Crystal record: La2Sc3GaN6 (Pm)

This crystal was modelled from Y2Sc3GaN6 (Pm; itself made from ScN by substitution) by replacing Y by La.

HSE06: hybrid DFT (VASP), gave the structure
G0W0@r2SCAN: many-body GW (VASP), at the HSE06 geometry
r2SCAN: meta-GGA DFT (VASP), relaxed for itself

Computing times, on virtual CPUs of a shared AMD EPYC server
Method | k-points | One run
HSE06 (VASP) | 3×5×2 | 18 min on 16 CPUs
r2SCAN (VASP) | 4×8×3 | 3.9 min on 2 CPUs
LAK (VASP) | 4×8×3 | 10 min on 1 CPU
mTASK (VASP) | 4×8×3 | 41 min on 1 CPU
G0W0@r2SCAN (VASP) | 3×4×2 | 18 min on 16 CPUs
evGW@r2SCAN (VASP) | 2×4×2 | 28 min on 16 CPUs
One run is the wall time to compute the 12-atom cell from scratch, at fixed geometry with those k-points, plus any analysis of its bands, orbitals and charges, which differs between methods. Semilocal runs correct the energies, forces and stresses of HSE06 (VASP) for a coarse k-mesh, and a single run's time leaves them out.

The G0W0@r2SCAN gap is rough, as its basis and k-mesh aren't fully converged. The HSE06 k-mesh is coarse, which can put its gap about 0.05 eV off.

The crystal is monoclinic (Pm). Its primitive cell in extended XYZ format, in Å:
12
Lattice="5.8999 0 0.0926 0 3.2934 0 0.1303 0 8.2065" pbc="T T T"
N 3.956 0 7.262
N 1.037 1.647 7.064
N 0.147 0 4.002
N 5.124 1.647 1.554
N 3.061 1.647 3.879
N 2.022 0 1.354
Sc 5.871 0 0.241
Sc 1.072 1.647 2.618
Sc 3.963 0 2.586
Ga 2.878 1.647 8.209
La 2.075 0 5.469
La 4.976 1.647 5.556

Band gap (eV): HSE06 gives 1.10, G0W0@r2SCAN gives 0.68, r2SCAN gives 0.60
Formation energy (eV/atom): HSE06 gives −1.350, r2SCAN gives −1.471
Volume per atom (Å³): HSE06 gives 13.28, r2SCAN gives 13.38
Harmonic-mean electron mass (m_e): r2SCAN gives 0.302

In HSE06 the gap is direct; the valence edge is mainly N p; the conduction edge is mainly La d and Sc d. evGW@r2SCAN tends to overestimate gaps. The self-consistent evGW@r2SCAN in the program VASP gives a band gap of 0.82 eV. Local-orbital PBEsol in the program SIESTA disagrees on the band gap, giving 0.22 eV. PBEsol in the program VASP disagrees on the band gap, giving 0.23 eV.

At 0 K, the machine-learned potential PET-OMAD-S finds no imaginary vibration in a supercell of 24 atoms.